Relaxed structures: Fe5Pt2Ni4Ag

Shear strain was applied to Fe5Pt2Ni4Ag between [010] and [001]. The strain is the decrease of the right angle between them, in hundredths of a radian. Indices refer to the conventional cell of the ordered crystal (Pmm2). On the tetragonal axes of the simpler crystal in which Fe and Ni aren't told apart, [001] is of the type <001> and [010] is of the type <100>. Only the atoms relaxed in the strained cells.

Fe5Pt2Ni4Ag (Pmm2), +0.75% shear strain between [010] and [001], spin-polarized, relaxed in PBEsol (VASP):
{"group": "Pm", "cell": {"a": 3.687, "b": 3.673, "c": 10.748, "beta": 90.43}, "sites": [["Ag", "1b", 0.4999, 0.5, 0.4976], ["Fe", "1a", 0.0005, 0, 0.165], ["Fe", "1a", 0.4998, 0, 0.0007], ["Fe", "1a", 0.9994, 0, 0.8341], ["Fe", "1a", 0, 0, 0.5025], ["Fe", "1b", 0.9994, 0.5, 0.6683], ["Ni", "1a", 0.4994, 0, 0.6662], ["Ni", "1a", 0.5011, 0, 0.3321], ["Ni", "1b", 0.0007, 0.5, 0.3307], ["Ni", "1b", 0.9999, 0.5, 0.0012], ["Pt", "1b", 0.4995, 0.5, 0.8331], ["Pt", "1b", 0.5004, 0.5, 0.1685]]}

Fe5Pt2Ni4Ag (Pmm2), +1.5% shear strain between [010] and [001], spin-polarized, relaxed in PBEsol (VASP):
{"group": "Pm", "cell": {"a": 3.687, "b": 3.673, "c": 10.748, "beta": 90.86}, "sites": [["Ag", "1b", 0.4997, 0.5, 0.4977], ["Fe", "1a", 0.001, 0, 0.1651], ["Fe", "1a", 0.4996, 0, 0.0007], ["Fe", "1a", 0.9988, 0, 0.834], ["Fe", "1a", 0.9999, 0, 0.5025], ["Fe", "1b", 0.9988, 0.5, 0.6682], ["Ni", "1a", 0.4987, 0, 0.6662], ["Ni", "1a", 0.5024, 0, 0.3321], ["Ni", "1b", 0.0015, 0.5, 0.3307], ["Ni", "1b", 0.9998, 0.5, 0.0012], ["Pt", "1b", 0.4991, 0.5, 0.833], ["Pt", "1b", 0.5008, 0.5, 0.1685]]}

Fe5Pt2Ni4Ag (Pmm2), +2.25% shear strain between [010] and [001], spin-polarized, relaxed in PBEsol (VASP):
{"group": "Pm", "cell": {"a": 3.687, "b": 3.673, "c": 10.748, "beta": 91.29}, "sites": [["Ag", "1b", 0.4996, 0.5, 0.4977], ["Fe", "1a", 0.0014, 0, 0.1652], ["Fe", "1a", 0.4994, 0, 0.0007], ["Fe", "1a", 0.9983, 0, 0.8339], ["Fe", "1a", 0.9999, 0, 0.5025], ["Fe", "1b", 0.9982, 0.5, 0.6682], ["Ni", "1a", 0.4982, 0, 0.6662], ["Ni", "1a", 0.5035, 0, 0.3321], ["Ni", "1b", 0.0022, 0.5, 0.3307], ["Ni", "1b", 0.9996, 0.5, 0.0012], ["Pt", "1b", 0.4987, 0.5, 0.833], ["Pt", "1b", 0.5011, 0.5, 0.1685]]}
